Relaxed structures: Be5Pt

Shear strain was applied to Be5Pt between [001] and [110]. The strain is the decrease of the right angle between them, in hundredths of a radian. Only the atoms relaxed in the strained cells.

Be5Pt (F-43m), relaxed in r2SCAN (VASP):
{"group": "F-43m", "cell": {"a": 5.963}, "sites": [["Be", "4d", 0.25, 0.25, 0.75], ["Be", "16e", 0.1245, 0.1245, 0.3755], ["Pt", "4a", 0, 0, 0]]}

Be5Pt (F-43m), +1.12% shear strain between [001] and [110], relaxed in r2SCAN (VASP):
{"group": "Cm", "cell": {"a": 7.265, "b": 4.217, "c": 4.217, "beta": 124.84}, "sites": [["Be", "2a", 0.1244, 0.5, 0.8736], ["Be", "2a", 0.1246, 0.5, 0.3756], ["Be", "2a", 0.25, 0, 0.7498], ["Be", "4b", 0.3755, 0.2491, 0.3757], ["Pt", "2a", 0, 0, 0.9996]]}

Be5Pt (F-43m), +1.12% shear strain between [001] and [110], relaxed in PBEsol (VASP):
{"group": "Cm", "cell": {"a": 7.239, "b": 4.201, "c": 4.202, "beta": 124.84}, "sites": [["Be", "2a", 0.1245, 0.5, 0.8737], ["Be", "2a", 0.1247, 0.5, 0.3756], ["Be", "2a", 0.25, 0, 0.7498], ["Be", "4b", 0.3754, 0.2492, 0.3757], ["Pt", "2a", 0, 0, 0.9995]]}

Be5Pt (F-43m), +2.25% shear strain between [001] and [110], relaxed in r2SCAN (VASP):
{"group": "Cm", "cell": {"a": 7.226, "b": 4.217, "c": 4.217, "beta": 124.4}, "sites": [["Be", "2a", 0.1243, 0.5, 0.8736], ["Be", "2a", 0.1247, 0.5, 0.3758], ["Be", "2a", 0.25, 0, 0.7495], ["Be", "4b", 0.3755, 0.2491, 0.376], ["Pt", "2a", 0, 0, 0.9992]]}

Be5Pt (F-43m), +2.25% shear strain between [001] and [110], relaxed in PBEsol (VASP):
{"group": "Cm", "cell": {"a": 7.2, "b": 4.201, "c": 4.202, "beta": 124.4}, "sites": [["Be", "2a", 0.1244, 0.5, 0.8737], ["Be", "2a", 0.1247, 0.5, 0.3757], ["Be", "2a", 0.2501, 0, 0.7497], ["Be", "4b", 0.3754, 0.2492, 0.3759], ["Pt", "2a", 0, 0, 0.9991]]}

Be5Pt (F-43m), +3.38% shear strain between [001] and [110], relaxed in r2SCAN (VASP):
{"group": "Cm", "cell": {"a": 7.187, "b": 4.217, "c": 4.217, "beta": 123.97}, "sites": [["Be", "2a", 0.1242, 0.5, 0.8737], ["Be", "2a", 0.1247, 0.5, 0.3758], ["Be", "2a", 0.2501, 0, 0.7491], ["Be", "4b", 0.3755, 0.2491, 0.3764], ["Pt", "2a", 0, 0, 0.9986]]}

Be5Pt (F-43m), +3.38% shear strain between [001] and [110], relaxed in PBEsol (VASP):
{"group": "Cm", "cell": {"a": 7.161, "b": 4.201, "c": 4.202, "beta": 123.97}, "sites": [["Be", "2a", 0.1242, 0.5, 0.8737], ["Be", "2a", 0.1247, 0.5, 0.3758], ["Be", "2a", 0.2501, 0, 0.7495], ["Be", "4b", 0.3754, 0.2492, 0.3762], ["Pt", "2a", 0, 0, 0.9986]]}
